Relaxed structures: Hf2SnS5Te

Biaxial strain was applied to Hf2SnS5Te in the (0001) plane. Positive strain is tensile. The atoms and the rest of the lattice relaxed, so that the only stress is the imposed one.

Hf2SnS5Te (P3m1), relaxed in rev-vdW-DF2 (VASP):
{"group": "P3m1", "cell": {"a": 3.678, "c": 18.075}, "sites": [["Hf", "1a", 0, 0, 0.3242], ["Hf", "1a", 0, 0, 0.6845], ["S", "1b", "1/3", "2/3", 0.0845], ["S", "1b", "1/3", "2/3", 0.4037], ["S", "1b", "1/3", "2/3", 0.7591], ["S", "1c", "2/3", "1/3", 0.2458], ["S", "1c", "2/3", "1/3", 0.9198], ["Sn", "1a", 0, 0, 0.0022], ["Te", "1c", "2/3", "1/3", 0.5762]]}

Hf2SnS5Te (P3m1), +1.5% biaxial strain in the (0001) plane, relaxed in r2SCAN+D3(BJ) (VASP):
{"group": "P3m1", "cell": {"a": 3.739, "c": 18.039}, "sites": [["Hf", "1a", 0, 0, 0.3239], ["Hf", "1a", 0, 0, 0.6847], ["S", "1b", "1/3", "2/3", 0.0818], ["S", "1b", "1/3", "2/3", 0.4008], ["S", "1b", "1/3", "2/3", 0.7567], ["S", "1c", "2/3", "1/3", 0.2477], ["S", "1c", "2/3", "1/3", 0.9226], ["Sn", "1a", 0, 0, 0.0023], ["Te", "1c", "2/3", "1/3", 0.5794]]}

Hf2SnS5Te (P3m1), +1.5% biaxial strain in the (0001) plane, relaxed in rev-vdW-DF2 (VASP):
{"group": "P3m1", "cell": {"a": 3.733, "c": 17.926}, "sites": [["Hf", "1a", 0, 0, 0.3241], ["Hf", "1a", 0, 0, 0.6845], ["S", "1b", "1/3", "2/3", 0.0844], ["S", "1b", "1/3", "2/3", 0.4027], ["S", "1b", "1/3", "2/3", 0.7579], ["S", "1c", "2/3", "1/3", 0.2465], ["S", "1c", "2/3", "1/3", 0.9204], ["Sn", "1a", 0, 0, 0.0025], ["Te", "1c", "2/3", "1/3", 0.577]]}

Hf2SnS5Te (P3m1), +3% biaxial strain in the (0001) plane, relaxed in r2SCAN+D3(BJ) (VASP):
{"group": "P3m1", "cell": {"a": 3.794, "c": 17.885}, "sites": [["Hf", "1a", 0, 0, 0.3237], ["Hf", "1a", 0, 0, 0.6849], ["S", "1b", "1/3", "2/3", 0.0816], ["S", "1b", "1/3", "2/3", 0.3997], ["S", "1b", "1/3", "2/3", 0.756], ["S", "1c", "2/3", "1/3", 0.2484], ["S", "1c", "2/3", "1/3", 0.9232], ["Sn", "1a", 0, 0, 0.0025], ["Te", "1c", "2/3", "1/3", 0.5799]]}

Hf2SnS5Te (P3m1), +3% biaxial strain in the (0001) plane, relaxed in rev-vdW-DF2 (VASP):
{"group": "P3m1", "cell": {"a": 3.788, "c": 17.769}, "sites": [["Hf", "1a", 0, 0, 0.324], ["Hf", "1a", 0, 0, 0.6848], ["S", "1b", "1/3", "2/3", 0.0842], ["S", "1b", "1/3", "2/3", 0.4016], ["S", "1b", "1/3", "2/3", 0.7571], ["S", "1c", "2/3", "1/3", 0.2471], ["S", "1c", "2/3", "1/3", 0.9209], ["Sn", "1a", 0, 0, 0.0026], ["Te", "1c", "2/3", "1/3", 0.5776]]}

Hf2SnS5Te (P3m1), +4.5% biaxial strain in the (0001) plane, relaxed in r2SCAN+D3(BJ) (VASP):
{"group": "P3m1", "cell": {"a": 3.849, "c": 17.717}, "sites": [["Hf", "1a", 0, 0, 0.3235], ["Hf", "1a", 0, 0, 0.6853], ["S", "1b", "1/3", "2/3", 0.0813], ["S", "1b", "1/3", "2/3", 0.3986], ["S", "1b", "1/3", "2/3", 0.7554], ["S", "1c", "2/3", "1/3", 0.249], ["S", "1c", "2/3", "1/3", 0.9238], ["Sn", "1a", 0, 0, 0.0026], ["Te", "1c", "2/3", "1/3", 0.5806]]}

Hf2SnS5Te (P3m1), +4.5% biaxial strain in the (0001) plane, relaxed in rev-vdW-DF2 (VASP):
{"group": "P3m1", "cell": {"a": 3.844, "c": 17.603}, "sites": [["Hf", "1a", 0, 0, 0.3238], ["Hf", "1a", 0, 0, 0.6852], ["S", "1b", "1/3", "2/3", 0.0839], ["S", "1b", "1/3", "2/3", 0.4006], ["S", "1b", "1/3", "2/3", 0.7564], ["S", "1c", "2/3", "1/3", 0.2479], ["S", "1c", "2/3", "1/3", 0.9213], ["Sn", "1a", 0, 0, 0.0027], ["Te", "1c", "2/3", "1/3", 0.5782]]}

Hf2SnS5Te (P3m1), +4.5% biaxial strain in the (0001) plane, other dimensions held, relaxed in r2SCAN+D3(BJ) (VASP):
{"group": "P3m1", "cell": {"a": 3.849, "c": 18.183}, "sites": [["Hf", "1a", 0, 0, 0.3241], ["Hf", "1a", 0, 0, 0.6848], ["S", "1b", "1/3", "2/3", 0.0791], ["S", "1b", "1/3", "2/3", 0.3975], ["S", "1b", "1/3", "2/3", 0.7533], ["S", "1c", "2/3", "1/3", 0.2513], ["S", "1c", "2/3", "1/3", 0.9251], ["Sn", "1a", 0, 0, 0.0022], ["Te", "1c", "2/3", "1/3", 0.5825]]}

Hf2SnS5Te (P3m1), +4.5% biaxial strain in the (0001) plane, other dimensions held, relaxed in rev-vdW-DF2 (VASP):
{"group": "P3m1", "cell": {"a": 3.844, "c": 18.074}, "sites": [["Hf", "1a", 0, 0, 0.3244], ["Hf", "1a", 0, 0, 0.6848], ["S", "1b", "1/3", "2/3", 0.0817], ["S", "1b", "1/3", "2/3", 0.3994], ["S", "1b", "1/3", "2/3", 0.7543], ["S", "1c", "2/3", "1/3", 0.2502], ["S", "1c", "2/3", "1/3", 0.9227], ["Sn", "1a", 0, 0, 0.0023], ["Te", "1c", "2/3", "1/3", 0.5803]]}
